Relaxed structures: LuScTa2O8

Biaxial strain was applied to LuScTa2O8 in the (001) plane. Positive strain is tensile. Indices refer to the conventional cell of the ordered crystal (P2). The atoms and the rest of the lattice relaxed, so that the only stress is the imposed one.

LuScTa2O8 (P2), -1.6% biaxial strain in the (001) plane, relaxed in PBE (VASP):
{"group": "P2", "cell": {"a": 4.841, "b": 5.683, "c": 5.272, "beta": 92.58}, "sites": [["Lu", "1d", 0.5, 0.3151, 0.5], ["O", "2e", 0.2103, 0.1014, 0.6953], ["O", "2e", 0.2255, 0.8948, 0.1961], ["O", "2e", 0.2621, 0.3895, 0.1455], ["O", "2e", 0.2633, 0.6169, 0.6583], ["Sc", "1c", 0.5, 0.6816, 0], ["Ta", "1a", 0, 0.1745, 0], ["Ta", "1b", 0, 0.8236, 0.5]]}

LuScTa2O8 (P2), -0.8% biaxial strain in the (001) plane, relaxed in PBE (VASP):
{"group": "P2", "cell": {"a": 4.88, "b": 5.729, "c": 5.238, "beta": 92.35}, "sites": [["Lu", "1d", 0.5, 0.3156, 0.5], ["O", "2e", 0.209, 0.1015, 0.693], ["O", "2e", 0.2237, 0.8943, 0.1937], ["O", "2e", 0.2618, 0.3879, 0.1449], ["O", "2e", 0.2635, 0.6184, 0.6575], ["Sc", "1c", 0.5, 0.6819, 0], ["Ta", "1a", 0, 0.1751, 0], ["Ta", "1b", 0, 0.8231, 0.5]]}

LuScTa2O8 (P2), +0.8% biaxial strain in the (001) plane, relaxed in PBE (VASP):
{"group": "P2", "cell": {"a": 4.959, "b": 5.822, "c": 5.168, "beta": 91.95}, "sites": [["Lu", "1d", 0.5, 0.3158, 0.5], ["O", "2e", 0.2068, 0.1015, 0.689], ["O", "2e", 0.2206, 0.8934, 0.1895], ["O", "2e", 0.261, 0.385, 0.1437], ["O", "2e", 0.2635, 0.6211, 0.6563], ["Sc", "1c", 0.5, 0.6837, 0], ["Ta", "1a", 0, 0.1766, 0], ["Ta", "1b", 0, 0.8219, 0.5]]}

LuScTa2O8 (P2), +1.6% biaxial strain in the (001) plane, relaxed in PBE (VASP):
{"group": "P2", "cell": {"a": 4.998, "b": 5.868, "c": 5.133, "beta": 91.77}, "sites": [["Lu", "1d", 0.5, 0.3156, 0.5], ["O", "2e", 0.2059, 0.1013, 0.6872], ["O", "2e", 0.2193, 0.8931, 0.1878], ["O", "2e", 0.2605, 0.3835, 0.1432], ["O", "2e", 0.2634, 0.6224, 0.6558], ["Sc", "1c", 0.5, 0.6851, 0], ["Ta", "1a", 0, 0.1774, 0], ["Ta", "1b", 0, 0.8212, 0.5]]}

LuScTa2O8 (P2), +1.6% biaxial strain in the (001) plane, other dimensions held, relaxed in PBE (VASP):
{"group": "P2", "cell": {"a": 4.998, "b": 5.868, "c": 5.203, "beta": 92.18}, "sites": [["Lu", "1d", 0.5, 0.3174, 0.5], ["O", "2e", 0.2048, 0.1034, 0.6884], ["O", "2e", 0.2181, 0.8912, 0.189], ["O", "2e", 0.2614, 0.3816, 0.1426], ["O", "2e", 0.264, 0.6241, 0.6551], ["Sc", "1c", 0.5, 0.6832, 0], ["Ta", "1a", 0, 0.175, 0], ["Ta", "1b", 0, 0.8238, 0.5]]}
